Relaxed structures: Au6ZnGa

One point defect at a time was put into Au6ZnGa: Zn vacancy; Au vacancy (next to 12 Au); Au vacancy (next to 8 Au, 2 Ga and 2 Zn). The perfect cell has 32 atoms. Its lattice was held, and the atoms relaxed.

Au6ZnGa (C2/m), relaxed in PBEsol:
{"group": "C2/m", "cell": {"a": 5.963, "b": 6.013, "c": 7.882, "beta": 112.22}, "sites": [["Au", "4i", 0.2494, 0, 0.499], ["Au", "8j", 0.1348, 0.2501, 0.7707], ["Ga", "2b", 0, 0.5, 0], ["Zn", "2a", 0, 0, 0]]}

A neutral Zn vacancy in Au6ZnGa (C2/m), 32-atom cell, relaxed in PBEsol:
{"group": "C2/m", "cell": {"a": 11.927, "b": 12.026, "c": 7.882, "beta": 112.23}, "sites": [["Au", "4i", 0.1241, 0.5, 0.498], ["Au", "4i", 0.126, 0, 0.5018], ["Au", "8j", 0.0661, 0.1233, 0.7713], ["Au", "8j", 0.0694, 0.375, 0.7745], ["Au", "8j", 0.1245, 0.2511, 0.4986], ["Au", "8j", 0.1804, 0.1232, 0.2299], ["Au", "8j", 0.1816, 0.3747, 0.2247], ["Ga", "4g", 0, 0.2415, 0], ["Ga", "4i", 0.2407, 0, 0.0005], ["Zn", "2b", 0, 0.5, 0], ["Zn", "4e", 0.25, 0.25, 0]]}

A neutral Au vacancy (next to 12 Au) in Au6ZnGa (C2/m), 32-atom cell, relaxed in PBEsol:
31
Lattice="3.0429 0 7.2713 5.9631 6.013 -0.0498 -5.9631 6.013 0.0498" pbc="T T T"
Ga 0.005 2.968 0.034
Ga -3.02 6.013 0.029
Zn 5.932 6.013 -0.038
Ga 0.005 9.058 0.034
Au 1.468 1.462 1.728
Au -1.484 4.499 1.651
Au 1.527 4.514 1.65
Au 4.511 4.557 1.71
Au -1.484 7.527 1.651
Au 1.527 7.512 1.65
Au 4.511 7.469 1.71
Au 1.468 10.564 1.728
Au 0.03 3.018 3.644
Au 3.012 3.007 3.616
Au 0.03 9.008 3.644
Au 3.012 9.019 3.616
Au -2.93 6.013 3.653
Au 0.031 6.013 3.656
Au 2.999 6.013 3.658
Au 1.508 1.463 5.526
Au 4.556 4.541 5.523
Au 4.556 7.485 5.523
Au 1.508 10.563 5.526
Au -1.466 4.495 5.647
Au 1.549 4.484 5.65
Au -1.466 7.531 5.647
Au 1.549 7.542 5.65
Zn 6.022 3.044 7.236
Ga 6.054 6.013 7.205
Zn 6.022 8.982 7.236
Zn 3.079 6.013 7.252

A neutral Au vacancy (next to 8 Au, 2 Ga and 2 Zn) in Au6ZnGa (C2/m), 32-atom cell, relaxed in PBEsol:
31
Lattice="3.0429 0 7.2713 5.9631 6.013 -0.0498 -5.9631 6.013 0.0498" pbc="T T T"
Zn -2.98 3.007 0.029
Ga 0.001 3.002 0.019
Ga -2.983 6.02 0.034
Zn -0.006 6.016 0.021
Au 4.499 4.51 1.586
Au 1.505 7.528 1.626
Au 4.497 7.512 1.637
Au 1.509 1.49 1.676
Au -1.486 4.511 1.74
Au 1.508 4.504 1.663
Au -1.484 7.52 1.702
Au 1.507 10.528 1.667
Au 3.023 3.019 3.626
Au 3.019 6.02 3.611
Au 6.013 5.967 3.634
Au 0.034 2.995 3.673
Au -2.995 5.971 3.746
Au 0.035 6.028 3.655
Au 2.971 9.045 3.663
Au 0.059 9.058 3.678
Au 1.534 1.465 5.603
Au -1.478 4.503 5.631
Au 1.544 4.517 5.635
Au 4.558 4.511 5.59
Au 4.512 7.505 5.602
Au 1.534 7.557 5.599
Au -1.443 7.528 5.652
Ga 6.088 5.956 7.168
Zn 0.112 9.063 7.237
Ga 2.981 9.074 7.186
Zn 2.999 11.979 7.195
